Relaxed structures: KBiZr2O6

In KBiZr2O6, every Zr atom was replaced by Ti, Sn or Hf. Each began in the structure of KBiZr2O6, and the atoms and the lattice relaxed within its symmetry.

KBiZr2O6 (P4/mmm), unstable to distortion according to a learned potential, relaxed in PBEsol (GPAW):
{"group": "P4/mmm", "cell": {"a": 4.097, "c": 8.236}, "sites": [["Bi", "1b", 0, 0, 0.5], ["K", "1a", 0, 0, 0], ["O", "1c", 0.5, 0.5, 0], ["O", "1d", 0.5, 0.5, 0.5], ["O", "4i", 0, 0.5, 0.2838], ["Zr", "2h", 0.5, 0.5, 0.2498]]}

KBiTi2O6 (P4/mmm), unstable to distortion according to a learned potential, relaxed in PBEsol (GPAW):
{"group": "P4/mmm", "cell": {"a": 3.895, "c": 7.753}, "sites": [["Bi", "1b", 0, 0, 0.5], ["K", "1a", 0, 0, 0], ["O", "1c", 0.5, 0.5, 0], ["O", "1d", 0.5, 0.5, 0.5], ["O", "4i", 0, 0.5, 0.2716], ["Ti", "2h", 0.5, 0.5, 0.2459]]}

KBiTi2O6 (P4/mmm), held on the lattice of KBiZr2O6, relaxed in PBEsol (GPAW):
{"group": "P4/mmm", "cell": {"a": 4.097, "c": 8.236}, "sites": [["Bi", "1b", 0, 0, 0.5], ["K", "1a", 0, 0, 0], ["O", "1c", 0.5, 0.5, 0], ["O", "1d", 0.5, 0.5, 0.5], ["O", "4i", 0, 0.5, 0.2774], ["Ti", "2h", 0.5, 0.5, 0.2513]]}
